Relaxed structures: SrWO4

Films of SrWO4 with (001) faces were cut to different thicknesses. Each has the bulk's composition, and bare surfaces. Indices refer to the conventional cell of the ordered crystal (I41/a). The in-plane lattice was held at the bulk's, and all atoms relaxed.

The (001) surface of SrWO4 (I41/a), 5.9 Å film, relaxed in PBEsol (GPAW):
12
Lattice="5.406 0 0 0 5.406 0 0 0 17.9357" pbc="T T F"
O 0.89 1.095 6.619
O 4.516 4.311 6.619
Sr 2.703 2.703 7.523
W 0 0 7.668
O 4.137 0.989 8.537
O 1.269 4.417 8.537
O 1.269 1.714 9.398
O 4.137 3.692 9.398
W 0 2.703 10.268
Sr 2.703 0 10.413
O 4.516 1.608 11.317
O 0.89 3.798 11.317

The (001) surface of SrWO4 (I41/a), 8.9 Å film, relaxed in PBEsol (GPAW):
18
Lattice="5.406 0 0 0 5.406 0 0 0 20.8966" pbc="T T F"
O 0.848 1.163 6.58
O 4.558 4.243 6.58
Sr 2.703 2.703 7.54
W 0 0 7.597
O 4.108 0.885 8.505
O 1.298 4.521 8.505
O 1.239 1.87 9.462
O 4.167 3.536 9.462
Sr 2.703 0 10.448
W 0 2.703 10.448
O 4.573 1.464 11.434
O 0.833 3.942 11.434
O 1.818 1.405 12.391
O 3.588 4.001 12.391
W 2.703 2.703 13.3
Sr 0 0 13.357
O 3.866 1.855 14.316
O 1.54 3.551 14.316

The (001) surface of SrWO4 (I41/a), 11.8 Å film, relaxed in PBEsol (GPAW):
24
Lattice="5.406 0 0 0 5.406 0 0 0 23.8572" pbc="T T F"
O 0.857 1.153 6.583
O 4.549 4.253 6.583
Sr 2.703 2.703 7.534
W 0 0 7.603
O 4.122 0.898 8.519
O 1.284 4.508 8.519
O 1.275 1.87 9.446
O 4.131 3.536 9.446
W 0 2.703 10.396
Sr 2.703 0 10.459
O 4.638 1.456 11.409
O 0.768 3.95 11.409
O 1.935 1.456 12.448
O 3.471 3.95 12.448
Sr 0 0 13.398
W 2.703 2.703 13.461
O 3.978 1.87 14.411
O 1.428 3.536 14.411
O 1.419 0.898 15.338
O 3.987 4.508 15.338
W 2.703 0 16.254
Sr 0 2.703 16.323
O 3.56 1.153 17.274
O 1.846 4.253 17.274
